Relaxed structures: HfTiO4

In HfTiO4, one O atom in 16 (site 1 of 4) was replaced by N or F. All runs used one cell of 24 atoms, in which the atoms and the lattice relaxed.

HfTiO4 (P21/m), relaxed in r2SCAN:
{"group": "P2_1/m", "cell": {"a": 6.182, "b": 3.859, "c": 9.312, "beta": 91.57}, "sites": [["Hf", "2e", 0.4855, 0.25, 0.1465], ["O", "2e", 0.0141, 0.25, 0.5816], ["O", "2e", 0.2348, 0.25, 0.2708], ["O", "2e", 0.2514, 0.75, 0.7392], ["O", "2e", 0.4503, 0.75, 0.0791], ["Ti", "2e", 0.0053, 0.75, 0.6269]]}

N substituting for O (site 1 of 4) in HfTiO4 (P21/m), 1 in 16, spin-polarized, relaxed in r2SCAN:
24
Lattice="-6.1666 3.8489 -0.0993 6.1666 3.8489 0.0993 -0.1489 -3.8489 -9.3714" pbc="T T T"
O -2.812 0.958 -8.697
O 3.355 0.967 -8.597
Hf -3.136 -0.962 -8.038
Hf 3.061 -0.962 -7.952
O 1.446 -0.962 -6.917
O 1.434 2.887 -6.894
O -1.561 -0.962 -6.838
O -1.572 2.887 -6.821
Ti -0.06 -0.962 -5.882
Ti -0.077 2.887 -5.86
O 0.007 0.962 -5.444
O 0.007 4.811 -5.444
O -0.141 -0.962 -3.928
O -0.187 2.887 -3.921
Ti -0.08 0.958 -3.503
Ti -0.08 4.815 -3.503
O 1.438 0.99 -2.565
O 1.438 4.784 -2.565
O -1.557 0.933 -2.432
O -1.557 4.84 -2.432
Hf -3.198 4.854 -1.435
Hf 2.969 4.768 -1.336
N -3.561 2.887 -0.82
O 2.638 2.887 -0.635

N substituting for O (site 1 of 4) in HfTiO4 (P21/m), 1 in 16, spin-polarized, relaxed in PBEsol:
24
Lattice="-6.1735 3.8414 -0.0801 6.1735 3.8414 0.0801 -0.1206 -3.8414 -9.3266" pbc="T T T"
O -2.792 0.959 -8.638
O 3.381 0.962 -8.558
Hf -3.129 -0.96 -7.999
Hf 3.078 -0.96 -7.921
O 1.463 -0.96 -6.885
O 1.446 2.881 -6.873
O -1.539 -0.96 -6.818
O -1.555 2.881 -6.783
Ti -0.045 -0.96 -5.859
Ti -0.056 2.881 -5.832
O 0.022 0.96 -5.423
O 0.022 4.802 -5.423
O -0.135 -0.96 -3.904
O -0.147 2.881 -3.892
Ti -0.073 0.954 -3.487
Ti -0.073 4.809 -3.487
O 1.438 0.965 -2.531
O 1.438 4.797 -2.531
O -1.558 0.94 -2.439
O -1.558 4.822 -2.439
Hf -3.184 4.835 -1.413
Hf 2.989 4.768 -1.333
N -3.536 2.881 -0.807
O 2.655 2.881 -0.644
